Relaxed structures: Hf3S2SeTe3

In Hf3S2SeTe3, every Hf atom was replaced by Ti, Zr or Sn. Each began in the structure of Hf3S2SeTe3, and the atoms and the lattice relaxed within its symmetry.

Hf3S2SeTe3 (R3), relaxed in r2SCAN+D3(BJ) (VASP):
{"group": "R3", "cell": {"a": 6.602, "c": 19.279}, "sites": [["Hf", "9b", 0.0051, 0.6716, 0.9911], ["S", "3a", 0, 0, 0.2577], ["S", "3a", 0, 0, 0.9244], ["Se", "3a", 0, 0, 0.5824], ["Te", "9b", 0.0006, 0.3309, 0.754]]}

Hf3S2SeTe3 (R3), relaxed in rev-vdW-DF2 (VASP):
{"group": "R3", "cell": {"a": 6.554, "c": 19.218}, "sites": [["Hf", "9b", 0.0052, 0.6716, 0.991], ["S", "3a", 0, 0, 0.2558], ["S", "3a", 0, 0, 0.9225], ["Se", "3a", 0, 0, 0.5803], ["Te", "9b", 0.0008, 0.3309, 0.7562]]}

Hf3S2SeTe3 (R3), relaxed in BEEF-vdW (VASP):
{"group": "R3", "cell": {"a": 6.646, "c": 20.615}, "sites": [["Hf", "9b", 0.0049, 0.6715, 0.9914], ["S", "3a", 0, 0, 0.262], ["S", "3a", 0, 0, 0.9287], ["Se", "3a", 0, 0, 0.5862], ["Te", "9b", 0.0003, 0.3309, 0.7497]]}

Ti3S2SeTe3 (R3), relaxed in rev-vdW-DF2 (VASP):
{"group": "R3", "cell": {"a": 6.217, "c": 18.845}, "sites": [["S", "3a", 0, 0, 0.0763], ["S", "3a", 0, 0, 0.7432], ["Se", "3a", 0, 0, 0.4181], ["Te", "9b", 0.0041, 0.3361, 0.9107], ["Ti", "9b", 0.0005, 0.6605, 0.3435]]}

Zr3S2SeTe3 (R3), relaxed in r2SCAN+D3(BJ) (VASP) (doubtful: two programs disagree under rev-vdW-DF2):
{"group": "R3", "cell": {"a": 6.662, "c": 19.213}, "sites": [["S", "3a", 0, 0, 0.2567], ["S", "3a", 0, 0, 0.9235], ["Se", "3a", 0, 0, 0.5814], ["Te", "9b", 0.0008, 0.3308, 0.7554], ["Zr", "9b", 0.005, 0.6715, 0.9907]]}

Zr3S2SeTe3 (R3), relaxed in rev-vdW-DF2 (VASP) (doubtful: two programs disagree under rev-vdW-DF2):
{"group": "R3", "cell": {"a": 6.598, "c": 19.175}, "sites": [["S", "3a", 0, 0, 0.2548], ["S", "3a", 0, 0, 0.9216], ["Se", "3a", 0, 0, 0.5793], ["Te", "9b", 0.0009, 0.3308, 0.7575], ["Zr", "9b", 0.0051, 0.6715, 0.9906]]}

Sn3S2SeTe3 (R3), relaxed in BEEF-vdW (VASP):
{"group": "R3", "cell": {"a": 6.885, "c": 20.321}, "sites": [["S", "3a", 0, 0, 0.2568], ["S", "3a", 0, 0, 0.9234], ["Se", "3a", 0, 0, 0.5821], ["Sn", "9b", 0.0052, 0.6717, 0.9939], ["Te", "9b", 0.0006, 0.3321, 0.752]]}

Ti3S2SeTe3 (R3), held on the lattice of Hf3S2SeTe3, relaxed in r2SCAN+D3(BJ) (VASP):
{"group": "R3", "cell": {"a": 6.601, "c": 19.276}, "sites": [["S", "3a", 0, 0, 0.0689], ["S", "3a", 0, 0, 0.7356], ["Se", "3a", 0, 0, 0.4099], ["Te", "9b", 0.004, 0.3369, 0.9178], ["Ti", "9b", 0.0001, 0.6586, 0.3441]]}

Ti3S2SeTe3 (R3), held on the lattice of Hf3S2SeTe3, relaxed in rev-vdW-DF2 (VASP):
{"group": "R3", "cell": {"a": 6.554, "c": 19.218}, "sites": [["S", "3a", 0, 0, 0.263], ["S", "3a", 0, 0, 0.9298], ["Se", "3a", 0, 0, 0.5885], ["Te", "9b", 0.0006, 0.3296, 0.7506], ["Ti", "9b", 0.0087, 0.6751, 0.989]]}
